Tetragonal WFe4 from first principles

WFe4 was built from MoFe4 (I4/mmm) by replacing Mo by W.

We optimised the atoms and lattice with plane-wave r2SCAN in our DFT code, keeping the symmetry. For comparison we relaxed it with the hybrid HSE06 (our DFT code), PBEsol (our DFT code) and the machine-learned potential PET-OMat-S.

Computing times, on virtual CPUs of a shared AMD EPYC server
Method | k-points | One run
r2SCAN (our DFT code) | 13×13×13 | 2.3 min on 1 CPU
r2SCAN (VASP) | 13×13×13 | not given
PBEsol (our DFT code) | 13×13×13 | 1.9 min on 1 CPU
r2SCAN+SOC (VASP) | 13×13×13 | not given
TM (VASP) | 13×13×13 | not given
SCAN (VASP) | 13×13×13 | not given
HSE06 (our DFT code) | 11×11×11 | 46 s on 16 CPUs
HISS (our DFT code) | 11×11×11 | 52 s on 16 CPUs
PET-OMat-S | n/a | under 1 s on 1 CPU
PBEsol+DMFT (w2dynamics) | 14×14×14 | not given
One run is the wall time to compute the 5-atom cell from scratch, at fixed geometry with those k-points, plus any analysis of its bands, orbitals and charges, which differs between methods. DMFT's k-points and times are for primitive cells, which can have fewer atoms, and one run covers its bands and all the iterations of its loop.

r2SCAN tends to overstate a metal's moments. HSE06 tends to make a metal's bands too wide and its moments too large, so a GGA is often nearer to measurement. The density of states is a broadened average over interpolated bands, and can be 20% or more from the value at the Fermi level itself. The spins were started parallel, and another order may lie lower.

The crystal is tetragonal (I4/mmm). Its primitive cell in POSCAR format:
WFe4
1.0
0 -2.9166 0
-2.9166 0 0
1.4583 -1.4583 -7.2635
Fe W
4 1
Direct
0.2011 0.7989 0.5979
0.7989 0.2011 0.4021
0.3939 0.6061 0.2122
0.6061 0.3939 0.7878
0 0 0

Property | r2SCAN | HSE06 | PBEsol | PET-OMat-S
Formation energy (eV/atom) | 0.083 | 0.148 | 0.041 | 0.034
Spin moment per atom (μB) | 1.80 | 2.08 | 1.67 | n/a
Volume per atom (Å³) | 12.36 | 13.04 | 11.90 | 12.38
Bulk modulus (GPa) | n/a | n/a | 239 | 191
Density of states at E_F (states/eV per atom) | 0.64 | 0.45 | 0.70 | n/a
Shear modulus (GPa) | n/a | n/a | 87 | 78
Debye temperature from elasticity (K) | n/a | n/a | 404 | 384
Highest phonon at Γ (cm⁻¹) | 314 | n/a | 304 | 286

It has no band gap in r2SCAN, and the states at the Fermi level are mainly Fe d and W d. It has none in HSE06 or HISS either. Dynamical mean-field theory (PBEsol+DMFT in w2dynamics; U = 6.6 eV and J = 0.82 eV on Fe d) describes the paramagnet at 600 K. Such results depend on U and J. The paramagnet is a bad metal, in which d electrons of Fe scatter too strongly to form quasiparticles, so it has no mass enhancement. It has unscreened d moments of up to 2.0 μB.

At 0 K, r2SCAN finds no imaginary vibration at the zone centre. In r2SCAN it is unstable against its elements.